Relaxed structures: Fe3B2

In Fe3B2, a fraction x of the Fe atoms was replaced by Ni. Every composition used one cell of 10 atoms with 6 of these sites, and the atoms and the lattice relaxed.

Fe3B2 (Immm), spin-polarized, relaxed in PBEsol (VASP):
{"group": "Immm", "cell": {"a": 2.92, "b": 4.491, "c": 6.511}, "sites": [["B", "4h", 0, 0.1931, 0.5], ["Fe", "2a", 0, 0, 0], ["Fe", "4j", 0, 0.5, 0.1995]]}

Fe2NiB2 (Immm), spin-polarized, relaxed in PBEsol (VASP):
{"group": "Immm", "cell": {"a": 3.022, "b": 4.358, "c": 6.394}, "sites": [["B", "4h", 0, 0.2002, 0.5], ["Fe", "4j", 0, 0.5, 0.1964], ["Ni", "2a", 0, 0, 0]]}

FeNi2B2 (C2/m), spin-polarized, relaxed in PBEsol (VASP):
{"group": "C2/m", "cell": {"a": 5.409, "b": 6.267, "c": 3.034, "beta": 124.1}, "sites": [["B", "4i", 0.1979, 0.5, 0.1981], ["Fe", "2a", 0, 0, 0], ["Ni", "4h", 0, 0.307, 0.5]]}

Ni3B2 (C2/m), relaxed in PBEsol (VASP):
{"group": "C2/m", "cell": {"a": 5.352, "b": 6.184, "c": 3.078, "beta": 125.09}, "sites": [["B", "4i", 0.2023, 0.5, 0.2024], ["Ni", "2a", 0, 0, 0], ["Ni", "4h", 0, 0.3032, 0.5]]}
